Magnetic moments of CoSb2O6 (P42/mnm)

The starting structure is Crystallography Open Database 1530639.

VASP relaxed the atoms and the lattice in PBE+U, with PBE PAW potentials (O, Co, Sb), a 520 eV cutoff, Gaussian smearing of 0.05 eV, U = 3.32 eV on Co d and 5×5×3 k-points along the computed cell's own vectors. r2SCAN was run once at that geometry, with no U, from the same starting spins. The spins are collinear and spin–orbit coupling is left out, so no moment has an orbital part. An atom's moment is the part within a sphere round it, so the atoms' moments needn't add up to the cell's. In a test, such moments on V to Ni lay typically 0.2 to 0.4 μB from measured ordered moments. In a test, a search of spin orders like the one below ended with antiparallel spins for three in four known antiferromagnets, and with parallel ones for seven in eight ferromagnets.

Computing times, on virtual CPUs of a shared server
Method | k-points | Work | Runs | Total CPU time
PBE+U (VASP) | 5×5×3 | 1 cell of 18 atoms, relaxed | 3 | 14 min
r2SCAN (VASP) | 5×5×3 | 1 cell of 18 atoms, fixed geometry | 1 | 12 min
A total includes any relaxation, mostly from another method's geometry, and further runs for band edges, spin states, other properties or references, whose cells and meshes can differ.

The PBE+U formation energy is against the pure elements, each relaxed by the same method but with no U on Co. It includes the fitted corrections of Wang et al. (2021) that the Materials Project uses: −0.687 eV for each O and −1.638 eV for each Co. In a test on known compounds, such values lay typically 0.05 eV per atom from measured enthalpies, and over 0.18 in one case of ten. It doesn't show whether the crystal is stable against other compounds.

The crystal is tetragonal (P42/mnm). Its 18-atom cell in JSON:
{"lattice_angstrom": [[4.7259, 0.0, 0.0], [0.0, 4.7259, 0.0], [0.0, 0.0, 9.4245]], "species": ["O", "O", "O", "O", "O", "O", "O", "O", "O", "O", "O", "O", "Co", "Co", "Sb", "Sb", "Sb", "Sb"], "fractional": [[0.3028, 0.3028, 0.3284], [0.1972, 0.8028, 0.8284], [0.6972, 0.6972, 0.3284], [0.8028, 0.1972, 0.8284], [0.8028, 0.1972, 0.1716], [0.6972, 0.6972, 0.6716], [0.1972, 0.8028, 0.1716], [0.3028, 0.3028, 0.6716], [0.3094, 0.3094, 0.0], [0.1906, 0.8094, 0.5], [0.6906, 0.6906, 0.0], [0.8094, 0.1906, 0.5], [0.0, 0.0, 0.0], [0.5, 0.5, 0.5], [0.0, 0.0, 0.3322], [0.5, 0.5, 0.8322], [0.5, 0.5, 0.1678], [0.0, 0.0, 0.6678]]}

Spin moments in μB, in the same order of atoms:
PBE+U: 0.03 0.03 0.03 0.03 0.03 0.03 0.03 0.03 0.04 0.04 0.04 0.04 2.73 2.73 0.01 0.01 0.01 0.01
r2SCAN: 0.04 0.04 0.04 0.04 0.04 0.04 0.04 0.04 0.05 0.05 0.05 0.05 2.71 2.71 0.01 0.01 0.01 0.01

Net spin moment of the 18-atom cell: PBE+U gives 6.00 μB, r2SCAN gives 6.03 μB
Formation energy: PBE+U gives −1.813 eV/atom
Volume: PBE+U gives 11.69 Å³ per atom

In PBE+U the state given has parallel spins, and a gap at the computed k-points. Its spins started with sizes of 4 μB on Co. The crystal was first relaxed from a start with parallel spins, and one other pattern of signs was then tried at that geometry. The first state is the one given. The other had antiparallel spins that cancel, and lay 2 meV per atom of Co above it. So small a difference leaves the true order open. The relaxation kept the symmetry of the atoms and their starting spins. Any distortions of under 0.02 Å were then averaged out.

The measured lattice constant a is 4.6495 Å (quoted by Christian et al., 2015; the middle of 3 reports), while PBE+U gives 4.726 Å. The measured lattice constant c is 9.2763 Å (quoted by Christian et al., 2015; the middle of 3 reports), while PBE+U gives 9.424 Å. The measured ordered moment of Co is 3.3 μB (Reimers et al., 1989; it includes the orbital moment), while PBE+U gives 2.73 μB.